Monoclinic Hf2SSeTe2 from first principles

The starting structure is that of HfSTe (P3m1), with half of the S replaced by Se in one ordered arrangement.

Method
VASP relaxed the cell in PBE+D3(BJ), with PBE PAW potentials (S, Se, Te, Hf_pv), a 450 eV cutoff, Gaussian smearing of 0.1 eV.

Computing times, on virtual CPUs of a shared server
Method | k-points | One run
PBE+D3(BJ) (VASP) | 6×10×6 | 3.6 min on 2 CPUs
One run is the wall time to compute the 6-atom cell from scratch, at fixed geometry with those k-points, plus any analysis of its bands, orbitals and charges, which differs between methods.

The density of states is a broadened average over interpolated bands, and can be 20% or more from the value at the Fermi level itself. The formation energy's elemental references include the S8 molecule. The k-mesh alone can make changes of about 3% in the density of states, so its trend here is hardly resolved.

Structure
Monoclinic, Pm (No. 6), with a = 6.324 Å, b = 3.764 Å, c = 6.522 Å, β = 90.1°
S 1a (0.235, 0, 0.335)
Se 1b (0.262, 1/2, 0.833)
Te 1a (0.729, 0, 0.000), 1b (0.723, 1/2, 0.499)
Hf 1b (0.028, 1/2, 0.171), 1a (0.023, 0, 0.663)

Properties
Method | Formation energy (eV/atom) | Volume per atom (Å³) | Density of states at E_F (states/eV per atom)
PBE+D3(BJ) | −1.156 | 25.87 | 0.20

It has no band gap in PBE+D3(BJ), and the states at the Fermi level are mainly Hf d.